Relaxed structures: La7Ni3

The amount of Pd in La7Ni3 was varied, by putting it in place of one Ni atom in cells of 40 and 20 atoms. In each cell the atoms and the lattice relaxed.

La7Ni3 (P63mc), relaxed in r2SCAN:
{"group": "P6_3mc", "cell": {"a": 10.036, "c": 6.524}, "sites": [["La", "2b", "1/3", "2/3", 0.7738], ["La", "6c", 0.0746, 0.5373, 0.3207], ["La", "6c", 0.1258, 0.2516, 0.0008], ["Ni", "6c", 0.1872, 0.3744, 0.5443]]}

Pd substituting for Ni in La7Ni3 (P63mc), 8.33% Pd, relaxed in PBE:
40
Lattice="10.1377 0.0155 -0.0114 -5.0554 8.7562 0 -0.0147 -0.0085 12.9999" pbc="T T T"
Ni 7.282 1.657 0.314
Ni 5.076 5.478 0.314
Pd 2.841 1.64 0.351
La 5.137 2.966 1.841
La -1.924 4.727 2.072
La 1.962 4.716 2.053
La 0.01 8.097 2.053
La 8.212 1.11 3.233
La 5.067 6.557 3.233
La 1.88 1.085 3.302
Ni 0.019 3.277 3.578
Ni -2.209 7.134 3.578
Ni 2.22 7.119 3.57
La 0.012 5.845 5.06
La 5.066 0.68 5.313
La 3.122 4.047 5.313
La 7.02 4.053 5.3
La -0.003 2.211 6.492
La -3.143 7.648 6.492
La 3.16 7.662 6.458
Ni 2.84 1.64 6.815
Ni 7.287 1.653 6.816
Ni 5.075 5.484 6.816
La 5.063 2.923 8.309
La 1.94 4.73 8.54
La 0.011 8.071 8.54
La -1.951 4.711 8.556
La 1.918 1.107 9.729
La 8.229 1.107 9.694
La 5.073 6.573 9.694
Ni -0.015 3.276 10.065
Ni -2.226 7.106 10.065
Ni 2.207 7.112 10.089
La -0.021 5.825 11.56
La 5.132 0.654 11.756
La 6.994 4.038 11.775
La 3.133 4.117 11.756
La -0.099 2.207 12.975
La -3.193 7.567 12.975
La 3.137 7.649 12.969

Pd substituting for Ni in La7Ni3 (P63mc), 8.33% Pd, relaxed in r2SCAN:
40
Lattice="10.074 0.0233 -0.0159 -5.0168 8.6894 0 -0.0203 -0.0117 13.074" pbc="T T T"
La -0.095 2.196 0.005
La -3.163 7.509 0.005
La 3.14 7.606 -0.011
Pd 2.822 1.629 0.337
Ni 7.24 1.651 0.27
Ni 5.05 5.444 0.27
La 5.111 2.951 1.813
La -1.921 4.684 2.116
La 1.977 4.671 2.087
La 0.017 8.066 2.087
La 1.859 1.073 3.338
La 8.159 1.104 3.274
La 5.035 6.514 3.274
Ni 0.024 3.249 3.558
Ni -2.191 7.086 3.558
Ni 2.211 7.069 3.556
La 0.019 5.804 5.053
La 5.029 0.656 5.366
La 3.082 4.028 5.366
La 6.993 4.037 5.353
La 3.151 7.612 6.515
La -0.001 2.19 6.551
La -3.12 7.593 6.551
Ni 2.82 1.628 6.819
Ni 7.241 1.644 6.816
Ni 5.044 5.449 6.816
La 5.027 2.902 8.317
La -1.954 4.665 8.627
La 1.947 4.69 8.607
La 0.018 8.031 8.607
La 1.897 1.095 9.81
La 8.184 1.103 9.765
La 5.047 6.536 9.765
Ni -0.019 3.249 10.084
Ni -2.213 7.048 10.084
Ni 2.195 7.06 10.108
La -0.025 5.778 11.59
La 5.099 0.626 11.839
La 3.092 4.103 11.839
La 6.96 4.019 11.855

Pd substituting for Ni in La7Ni3 (P63mc), 16.7% Pd, relaxed in PBE:
20
Lattice="-0.0165 -0.0095 6.5053 10.1774 0.0301 -0.0257 -5.0627 8.7688 0" pbc="T T T"
Pd 2.852 1.646 0.344
Ni 7.319 1.677 0.301
Ni 5.112 5.5 0.301
La 5.158 2.978 1.83
La 1.967 4.738 2.038
La 0.024 8.103 2.038
La -1.927 4.733 2.073
La 8.256 1.118 3.193
La 5.096 6.591 3.193
La 1.895 1.094 3.302
Ni 0.01 3.279 3.571
Ni -2.218 7.138 3.571
Ni 2.22 7.128 3.585
La -0.004 5.844 5.057
La 5.157 0.666 5.267
La 3.156 4.133 5.267
La 7.033 4.06 5.268
La 3.157 7.668 6.447
La -0.097 2.214 6.49
La -3.194 7.578 6.49

Pd substituting for Ni in La7Ni3 (P63mc), 16.7% Pd, relaxed in r2SCAN:
20
Lattice="-0.0266 -0.0154 6.5384 10.1214 0.0406 -0.0419 -5.0255 8.7044 0" pbc="T T T"
La -0.091 2.206 0.008
La -3.16 7.523 0.008
Ni 7.283 1.676 0.25
Ni 5.093 5.47 0.25
Pd 2.835 1.637 0.328
La 5.131 2.963 1.792
La -1.924 4.692 2.121
La 1.981 4.699 2.063
La 0.034 8.071 2.063
La 8.209 1.116 3.21
La 5.071 6.551 3.21
La 1.871 1.08 3.332
Ni 0.014 3.251 3.551
Ni -2.203 7.091 3.551
Ni 2.208 7.078 3.563
La -0.005 5.8 5.045
La 5.125 0.638 5.308
La 7 4.042 5.301
La 3.115 4.12 5.308
La 3.137 7.614 6.479
